Relaxed structures: Ti2GaC

In Ti2GaC, every Ga atom was replaced by Al or In. Each began in the structure of Ti2GaC, and the atoms and the lattice relaxed within its symmetry.

Ti2GaC (P63/mmc), relaxed in PW91 (Quantum ESPRESSO):
{"group": "P6_3/mmc", "cell": {"a": 3.079, "c": 13.426}, "sites": [["C", "2a", 0, 0, 0], ["Ga", "2d", "1/3", "2/3", 0.75], ["Ti", "4f", "1/3", "2/3", 0.0849]]}

Ti2AlC (P63/mmc), relaxed in PW91 (Quantum ESPRESSO):
{"group": "P6_3/mmc", "cell": {"a": 3.068, "c": 13.725}, "sites": [["Al", "2d", "1/3", "2/3", 0.75], ["C", "2a", 0, 0, 0], ["Ti", "4f", "1/3", "2/3", 0.0834]]}

Ti2AlC (P63/mmc), held on the lattice of Ti2GaC, relaxed in PBEsol (our DFT code):
{"group": "P6_3/mmc", "cell": {"a": 3.044, "c": 13.299}, "sites": [["Al", "2d", "1/3", "2/3", 0.75], ["C", "2a", 0, 0, 0], ["Ti", "4f", "1/3", "2/3", 0.0844]]}

Ti2AlC (P63/mmc), held on the lattice of Ti2GaC, relaxed in PW91 (Quantum ESPRESSO):
{"group": "P6_3/mmc", "cell": {"a": 3.078, "c": 13.427}, "sites": [["Al", "2d", "1/3", "2/3", 0.75], ["C", "2a", 0, 0, 0], ["Ti", "4f", "1/3", "2/3", 0.0843]]}
